ScInSe3 (Cmc21)

The starting structure is a calculated one from the Alexandria database (agm003707833).

We optimised the atoms and lattice with plane-wave r2SCAN+D3(BJ) in VASP, keeping the symmetry. For comparison we relaxed it with the hybrid HSE06+D3 (VASP) and rev-vdW-DF2 (VASP).

Computing times, on virtual CPUs of a shared AMD EPYC server
Method | k-points | One run
r2SCAN+D3(BJ) (VASP) | 7×4×7 | not given
r2SCAN+D3(BJ) (GPAW) | 7×4×7 | 41 min on 8 CPUs
rev-vdW-DF2 (VASP) | 7×4×7 | not given
TASK (GPAW) | 7×4×7 | 16 min on 8 CPUs
HSE06+D3 (VASP) | 4×3×4 | not given
r2SCANh (VASP) | 4×2×4 | not given
One run is the wall time to compute the 10-atom cell from scratch, at fixed geometry with those k-points, plus any analysis of its bands, orbitals and charges, which differs between methods. Semilocal runs correct the energies, forces and stresses of HSE06+D3 (VASP) for a coarse k-mesh, and a single run's time leaves them out.

A machine-learned potential finds that this structure, once disturbed, distorts and gains at least 8 meV per atom. HSE06+D3 (VASP): In tests on layered crystals, this functional mostly had a layer's own lattice within 1%, but put the layers 2 to 3% too far apart. The HSE06+D3 k-mesh is coarse, which can put its gap about 0.05 eV off.

The crystal is orthorhombic (Cmc21). Its primitive cell in JSON:
{"lattice_angstrom": [[3.8839, 0.0, 0.0], [0.0, 0.0, 6.8557], [1.9419, -9.5799, 0.0]], "species": ["Sc", "Sc", "Se", "Se", "Se", "Se", "Se", "Se", "In", "In"], "fractional": [[0.1663, 0.5006, 0.6674], [0.8337, 0.0006, 0.3326], [0.0837, 0.8149, 0.8326], [0.9163, 0.3149, 0.1674], [0.2452, 0.1566, 0.5097], [0.7548, 0.6566, 0.4903], [0.4137, 0.8627, 0.1726], [0.5863, 0.3627, 0.8274], [0.3614, 0.5154, 0.2773], [0.6386, 0.0154, 0.7227]]}

At 0 K, the machine-learned potential PET-MAD-S 1.6+D3(BJ) finds a vibration that is very soft or unstable.

Band gap (eV): r2SCAN+D3(BJ) gives 0.93, HSE06+D3 gives 1.46, rev-vdW-DF2 gives 0.43
Formation energy (eV/atom): r2SCAN+D3(BJ) gives −1.274, rev-vdW-DF2 gives −1.060
Volume per atom (Å³): r2SCAN+D3(BJ) gives 25.51, HSE06+D3 gives 25.85, rev-vdW-DF2 gives 25.63
Harmonic-mean electron mass (m_e): r2SCAN+D3(BJ) gives 0.474

In r2SCAN+D3(BJ) the gap is indirect; the valence edge is mainly Se p; the conduction edge is mainly Sc d and In s.